Relaxed structures: WIr3O8

In WIr3O8, one Ir atom in 6 (site 1 of 2) was replaced by Al, Ta or Bi. All runs used one cell of 24 atoms, in which the atoms and the lattice relaxed.

WIr3O8 (Immm), relaxed in LAK (VASP):
{"group": "Immm", "cell": {"a": 6.347, "b": 6.505, "c": 6.586}, "sites": [["Ir", "2d", 0, 0.5, 0], ["Ir", "4e", 0.2479, 0, 0], ["O", "4g", 0, 0.1935, 0], ["O", "4h", 0, 0.3016, 0.5], ["O", "8m", 0.2359, 0, 0.3098], ["W", "2c", 0, 0, 0.5]]}

WIr3O8 (Immm), relaxed in BLYP (SIESTA):
{"group": "Immm", "cell": {"a": 6.404, "b": 6.538, "c": 6.606}, "sites": [["Ir", "2d", 0, 0.5, 0], ["Ir", "4e", 0.2486, 0, 0], ["O", "4g", 0, 0.1939, 0], ["O", "4h", 0, 0.3039, 0.5], ["O", "8m", 0.2393, 0, 0.3095], ["W", "2c", 0, 0, 0.5]]}

Al substituting for Ir (site 1 of 2) in WIr3O8 (Immm), 1 in 6, relaxed in PBE (Quantum ESPRESSO):
{"group": "Pmmm", "cell": {"a": 6.223, "b": 6.469, "c": 6.539}, "sites": [["Al", "1e", 0, 0.5, 0], ["Ir", "1d", 0.5, 0, 0.5], ["Ir", "2i", 0.2472, 0, 0], ["Ir", "2l", 0.2512, 0.5, 0.5], ["O", "2m", 0, 0.2032, 0], ["O", "2n", 0, 0.304, 0.5], ["O", "2o", 0.5, 0.1971, 0], ["O", "2p", 0.5, 0.306, 0.5], ["O", "4w", 0.2382, 0, 0.3053], ["O", "4x", 0.2531, 0.5, 0.1882], ["W", "1c", 0, 0, 0.5], ["W", "1f", 0.5, 0.5, 0]]}

Al substituting for Ir (site 1 of 2) in WIr3O8 (Immm), 1 in 6, relaxed in BLYP (SIESTA):
{"group": "Pmmm", "cell": {"a": 6.316, "b": 6.526, "c": 6.594}, "sites": [["Al", "1e", 0, 0.5, 0], ["Ir", "1d", 0.5, 0, 0.5], ["Ir", "2i", 0.2472, 0, 0], ["Ir", "2l", 0.2514, 0.5, 0.5], ["O", "2m", 0, 0.203, 0], ["O", "2n", 0, 0.3039, 0.5], ["O", "2o", 0.5, 0.1971, 0], ["O", "2p", 0.5, 0.3059, 0.5], ["O", "4w", 0.238, 0, 0.3067], ["O", "4x", 0.2546, 0.5, 0.1876], ["W", "1c", 0, 0, 0.5], ["W", "1f", 0.5, 0.5, 0]]}

Ta substituting for Ir (site 1 of 2) in WIr3O8 (Immm), 1 in 6, relaxed in PBE (Quantum ESPRESSO):
{"group": "Pmmm", "cell": {"a": 6.255, "b": 6.534, "c": 6.638}, "sites": [["Ir", "1d", 0.5, 0, 0.5], ["Ir", "2i", 0.2509, 0, 0], ["Ir", "2l", 0.2519, 0.5, 0.5], ["O", "2m", 0, 0.1971, 0], ["O", "2n", 0, 0.3025, 0.5], ["O", "2o", 0.5, 0.2021, 0], ["O", "2p", 0.5, 0.3051, 0.5], ["O", "4w", 0.2378, 0, 0.3064], ["O", "4x", 0.2519, 0.5, 0.1942], ["Ta", "1e", 0, 0.5, 0], ["W", "1c", 0, 0, 0.5], ["W", "1f", 0.5, 0.5, 0]]}

Ta substituting for Ir (site 1 of 2) in WIr3O8 (Immm), 1 in 6, relaxed in BLYP (SIESTA):
{"group": "Pmmm", "cell": {"a": 6.351, "b": 6.592, "c": 6.684}, "sites": [["Ir", "1d", 0.5, 0, 0.5], ["Ir", "2i", 0.2505, 0, 0], ["Ir", "2l", 0.2519, 0.5, 0.5], ["O", "2m", 0, 0.1981, 0], ["O", "2n", 0, 0.3026, 0.5], ["O", "2o", 0.5, 0.2025, 0], ["O", "2p", 0.5, 0.3051, 0.5], ["O", "4w", 0.2375, 0, 0.308], ["O", "4x", 0.2514, 0.5, 0.1921], ["Ta", "1e", 0, 0.5, 0], ["W", "1c", 0, 0, 0.5], ["W", "1f", 0.5, 0.5, 0]]}

Bi substituting for Ir (site 1 of 2) in WIr3O8 (Immm), 1 in 6, relaxed in PBE (Quantum ESPRESSO):
24
Lattice="-6.4666 0 0 0 0 6.5712 0 6.5934 0" pbc="T T T"
O -0.009 0.182 1.151
O -3.242 0.032 1.279
O -3.242 3.212 2.013
O -0.009 3.312 2.01
O -4.706 1.239 3.283
O -1.778 1.239 3.283
Ir -4.814 3.238 3.283
Ir -1.67 3.238 3.283
O -4.557 5.196 3.283
O -1.927 5.196 3.283
Bi -0.009 6.363 3.283
W -3.242 6.591 3.283
O -3.242 3.212 4.554
O -0.009 3.312 4.557
O -3.242 0.032 5.288
O -0.009 0.182 5.416
Ir -4.854 0.062 6.569
Ir -1.63 0.062 6.569
O -4.923 2.092 6.569
O -1.561 2.092 6.569
Ir -3.242 3.325 6.569
W -0.009 3.334 6.569
O -4.948 4.595 6.569
O -1.536 4.595 6.569

Bi substituting for Ir (site 1 of 2) in WIr3O8 (Immm), 1 in 6, relaxed in LAK (VASP):
24
Lattice="-6.5054 0 0 0 0 6.5853 0 6.6289 0" pbc="T T T"
O -0.009 0.221 1.166
O -3.261 0.024 1.301
O -3.261 3.229 2.021
O -0.009 3.315 1.995
O -4.728 1.215 3.29
O -1.795 1.215 3.29
Ir -4.835 3.243 3.29
Ir -1.688 3.243 3.29
O -4.577 5.227 3.29
O -1.946 5.227 3.29
Bi -0.009 6.389 3.29
W -3.261 6.612 3.29
O -3.261 3.229 4.56
O -0.009 3.315 4.586
O -3.261 0.024 5.28
O -0.009 0.221 5.415
Ir -4.893 0.072 6.583
Ir -1.63 0.072 6.583
O -4.951 2.126 6.583
O -1.572 2.126 6.583
Ir -3.261 3.345 6.583
W -0.009 3.345 6.583
O -5.038 4.626 6.583
O -1.485 4.626 6.583

Bi substituting for Ir (site 1 of 2) in WIr3O8 (Immm), 1 in 6, relaxed in BLYP (SIESTA):
24
Lattice="-6.5562 0 0 0 0 6.6663 0 6.6702 0" pbc="T T T"
O -0.009 0.172 1.153
O -3.287 0.019 1.298
O -3.287 3.264 2.037
O -0.009 3.341 2.032
O -4.729 1.266 3.331
O -1.845 1.266 3.331
Ir -4.876 3.279 3.331
Ir -1.698 3.279 3.331
O -4.62 5.261 3.331
O -1.954 5.261 3.331
Bi -0.009 6.472 3.331
W -3.287 6.658 3.331
O -3.287 3.264 4.625
O -0.009 3.341 4.63
O -3.287 0.019 5.364
O -0.009 0.172 5.508
Ir -4.922 0.057 6.664
Ir -1.652 0.057 6.664
O -4.993 2.12 6.664
O -1.581 2.12 6.664
Ir -3.287 3.363 6.664
W -0.009 3.367 6.664
O -5.027 4.642 6.664
O -1.547 4.642 6.664
